BaPdTe2O6 (C2/c)

This crystal was derived from BaPdSe2O6 (C2/c) by replacing Se by Te.

We optimised the atoms and lattice with plane-wave r2SCAN in our DFT code, keeping the symmetry. We then ran the hybrid HSE06 (VASP) on the result. For comparison we relaxed it with PBEsol (our DFT code).

Computing times, on virtual CPUs of a shared AMD EPYC server
Method | k-points | One run
r2SCAN (our DFT code) | 4×4×1 | 48 s on 1 CPU
PBEsol (our DFT code) | 4×4×1 | 35 s on 1 CPU
r2SCAN (our DFT code, second run) | 4×4×1 | 23 s on 1 CPU
SCAN0 (VASP) | 2×2×1 | not given
HSE06 (VASP) | 2×2×1 | not given
One run is the wall time to compute the 20-atom cell from scratch, at fixed geometry with those k-points, plus any analysis of its bands, orbitals and charges, which differs between methods.

Spin-orbit coupling is left out of the properties listed below, though the crystal holds Te.

{"space_group": "C2/c (No. 15)", "abc_angstrom": [8.518, 5.357, 16.159], "angles": [90, 91.11, 90], "sites": [["O", "8f", 0.0494, 0.1992, 0.6029], ["O", "8f", 0.0401, 0.298, 0.4252], ["O", "8f", 0.1925, 0.4257, 0.1959], ["Te", "8f", 0.1497, 0.4898, 0.0858], ["Pd", "4a", 0, 0, 0], ["Ba", "4e", 0, 0.0397, 0.25]]}

Ba has 8 O at 2.74 to 3.16 Å; Te has 3 O at 1.84 to 1.92 Å; Pd has 4 O at 2.01 to 2.04 Å.

Property | Method and value
Band gap (eV) | r2SCAN gives 2.00, HSE06 gives 3.34, PBEsol gives 1.76
Formation energy (eV/atom) | r2SCAN gives −1.479, PBEsol gives −1.402
Volume per atom (Å³) | r2SCAN gives 18.43, PBEsol gives 17.84
Mean static permittivity | r2SCAN gives 8.9, PBEsol gives 10.4
Bulk modulus (GPa) | PBEsol gives 41
Harmonic-mean hole mass (m_e) | r2SCAN gives 1.79, PBEsol gives 1.60

In r2SCAN the gap is indirect; the valence edge is mainly Pd d and O p; the conduction edge is mainly Pd d and O p. SCAN0 typically makes a semiconductor's gap 0.7 eV too wide. The hybrid SCAN0 in the program VASP disagrees on the band gap, giving 4.41 eV.

At 0 K, r2SCAN finds no imaginary vibration at the zone centre.